Relaxed structures: NiFe

In NiFe, one Fe atom in 16 was replaced by Ge, In or Sb. All runs used one cell of 32 atoms, in which the atoms and the lattice relaxed.

Ge substituting for Fe in NiFe (P4/mmm), 1 in 16, spin-polarized, relaxed in r2SCAN:
{"group": "I4/mmm", "cell": {"a": 10.087, "c": 7.054}, "sites": [["Fe", "2b", 0, 0, 0.5], ["Fe", "4c", 0, 0.5, 0], ["Fe", "8h", 0.2464, 0.2464, 0.5], ["Fe", "8i", 0, 0.2559, 0], ["Fe", "8j", 0, 0.2493, 0.5], ["Ge", "2a", 0, 0, 0], ["Ni", "16k", 0.1249, 0.3751, 0.25], ["Ni", "16m", 0.1254, 0.1254, 0.2465]]}

Ge substituting for Fe in NiFe (P4/mmm), 1 in 16, spin-polarized, relaxed in PBEsol:
{"group": "I4/mmm", "cell": {"a": 9.9, "c": 7.069}, "sites": [["Fe", "2b", 0, 0, 0.5], ["Fe", "4c", 0, 0.5, 0], ["Fe", "8h", 0.2485, 0.2485, 0.5], ["Fe", "8i", 0, 0.2535, 0], ["Fe", "8j", 0, 0.2506, 0.5], ["Ge", "2a", 0, 0, 0], ["Ni", "16k", 0.1249, 0.3751, 0.25], ["Ni", "16m", 0.1259, 0.1259, 0.2507]]}

In substituting for Fe in NiFe (P4/mmm), 1 in 16, spin-polarized, relaxed in r2SCAN:
{"group": "I4/mmm", "cell": {"a": 10.141, "c": 7.098}, "sites": [["Fe", "2b", 0, 0, 0.5], ["Fe", "4c", 0, 0.5, 0], ["Fe", "8h", 0.2498, 0.2498, 0.5], ["Fe", "8i", 0, 0.2598, 0], ["Fe", "8j", 0, 0.2524, 0.5], ["In", "2a", 0, 0, 0], ["Ni", "16k", 0.1243, 0.3757, 0.25], ["Ni", "16m", 0.1282, 0.1282, 0.2559]]}

In substituting for Fe in NiFe (P4/mmm), 1 in 16, spin-polarized, relaxed in PBEsol:
{"group": "I4/mmm", "cell": {"a": 9.98, "c": 7.09}, "sites": [["Fe", "2b", 0, 0, 0.5], ["Fe", "4c", 0, 0.5, 0], ["Fe", "8h", 0.2493, 0.2493, 0], ["Fe", "8i", 0, 0.2595, 0], ["Fe", "8j", 0, 0.2522, 0.5], ["In", "2a", 0, 0, 0], ["Ni", "16k", 0.1243, 0.3757, 0.25], ["Ni", "16m", 0.1286, 0.1286, 0.2575]]}

Sb substituting for Fe in NiFe (P4/mmm), 1 in 16, spin-polarized, relaxed in r2SCAN:
{"group": "I4/mmm", "cell": {"a": 10.146, "c": 7.108}, "sites": [["Fe", "2b", 0, 0, 0.5], ["Fe", "4c", 0, 0.5, 0], ["Fe", "8h", 0.2484, 0.2484, 0.5], ["Fe", "8i", 0, 0.2602, 0], ["Fe", "8j", 0, 0.2521, 0.5], ["Ni", "16k", 0.1245, 0.3755, 0.25], ["Ni", "16m", 0.128, 0.128, 0.2541], ["Sb", "2a", 0, 0, 0]]}

Sb substituting for Fe in NiFe (P4/mmm), 1 in 16, spin-polarized, relaxed in PBEsol:
{"group": "I4/mmm", "cell": {"a": 9.956, "c": 7.113}, "sites": [["Fe", "2b", 0, 0, 0.5], ["Fe", "4c", 0, 0.5, 0], ["Fe", "8h", 0.2497, 0.2497, 0.5], ["Fe", "8i", 0, 0.2589, 0], ["Fe", "8j", 0, 0.252, 0.5], ["Ni", "16k", 0.1244, 0.3756, 0.25], ["Ni", "16m", 0.1283, 0.1283, 0.2562], ["Sb", "2a", 0, 0, 0]]}
